VCo4Ni (C2/m)

VCo4Ni was built from VNi5 (C2/m) by replacing 80% of the Ni by Co in an ordered pattern.

We optimised the atoms and lattice with plane-wave r2SCAN in VASP, keeping the symmetry. For comparison we relaxed it with the machine-learned potential SevenNet-0.

Computing times, on virtual CPUs of a shared Intel Xeon server
Method | k-points | One run
r2SCAN (VASP) | 13×13×9 | not given
SevenNet-0 | n/a | under 1 s on 1 CPU
PBEsol+DMFT (w2dynamics) | 12×12×8 | 9.3 min on 16 CPUs
One run is the wall time to compute the 6-atom cell from scratch, at fixed geometry with those k-points, plus any analysis of its bands, orbitals and charges, which differs between methods. DMFT's k-points and times are for primitive cells, which can have fewer atoms, and one run covers its bands and all the iterations of its loop.

r2SCAN tends to overstate a metal's moments. The spins were started parallel, and another order may lie lower.

The crystal is monoclinic (C2/m). Its primitive cell in JSON:
{"lattice_angstrom": [[3.9095, -1.7786, 0.0449], [3.9095, 1.7786, 0.0449], [-1.5335, 0.0, 4.7237]], "species": ["V", "Ni", "Co", "Co", "Co", "Co"], "fractional": [[0.0, 0.0, 0.0], [0.0, 0.0, 0.5], [0.3361, 0.3361, 0.1765], [0.6639, 0.6639, 0.8235], [0.33, 0.33, 0.6627], [0.67, 0.67, 0.3373]]}

Property | Method and value
Formation energy (eV/atom) | SevenNet-0 gives −0.115
Volume per atom (Å³) | SevenNet-0 gives 10.80
Bulk modulus (GPa) | SevenNet-0 gives 163

Dynamical mean-field theory (PBEsol+DMFT in w2dynamics; U = 7.3 eV and J = 0.88 eV on Co d; U = 8.5 eV and J = 0.93 eV on Ni d; U = 4.9 eV and J = 0.64 eV on V d) describes the paramagnet at 600 K. Such results depend on U and J. The paramagnet is a Fermi liquid. It has a mass enhancement of 2.0 and no large unscreened d moment.

At 0 K, SevenNet-0 finds no imaginary vibration in a supercell of 48 atoms. Its r2SCAN energy of mixing from VNi5 and VCo5 in the C2/m structure is +9 meV/atom.